Relaxed structures: CdZnSnO4

A uniaxial stress strained CdZnSnO4 along [001]. Positive strain is tensile. Indices refer to the conventional cell of the ordered crystal (Pmma). The atoms and the rest of the lattice relaxed, so that the only stress is the imposed one.

CdZnSnO4 (Pmma), -1.5% uniaxial strain along [001], relaxed in PBEsol (VASP):
{"group": "Pmma", "cell": {"a": 6.205, "b": 3.284, "c": 8.816}, "sites": [["Cd", "2d", 0, 0.5, 0.5], ["O", "2e", 0.25, 0, 0.0084], ["O", "2e", 0.25, 0, 0.5464], ["O", "4j", 0.0278, 0.5, 0.7637], ["Sn", "2e", 0.25, 0, 0.784], ["Zn", "2f", 0.25, 0.5, 0.1195]]}

CdZnSnO4 (Pmma), +1.5% uniaxial strain along [001], relaxed in PBEsol (VASP):
{"group": "Pmma", "cell": {"a": 6.132, "b": 3.253, "c": 9.084}, "sites": [["Cd", "2d", 0, 0.5, 0.5], ["O", "2e", 0.25, 0, 0.0028], ["O", "2e", 0.25, 0, 0.5511], ["O", "4j", 0.024, 0.5, 0.7625], ["Sn", "2e", 0.25, 0, 0.7838], ["Zn", "2f", 0.25, 0.5, 0.1149]]}

CdZnSnO4 (Pmma), +3% uniaxial strain along [001], relaxed in PBEsol (VASP):
{"group": "Pmma", "cell": {"a": 6.097, "b": 3.238, "c": 9.219}, "sites": [["Cd", "2d", 0, 0.5, 0.5], ["O", "2e", 0.25, 0, 0.0004], ["O", "2e", 0.25, 0, 0.5534], ["O", "4j", 0.0224, 0.5, 0.7623], ["Sn", "2e", 0.25, 0, 0.7839], ["Zn", "2f", 0.25, 0.5, 0.1128]]}

CdZnSnO4 (Pmma), +3% uniaxial strain along [001], other dimensions held, relaxed in PBEsol (VASP):
{"group": "Pmma", "cell": {"a": 6.168, "b": 3.268, "c": 9.219}, "sites": [["Cd", "2d", 0, 0.5, 0.5], ["O", "2e", 0.25, 0, 0.0015], ["O", "2e", 0.25, 0, 0.5531], ["O", "4j", 0.0243, 0.5, 0.7631], ["Sn", "2e", 0.25, 0, 0.7841], ["Zn", "2f", 0.25, 0.5, 0.1131]]}
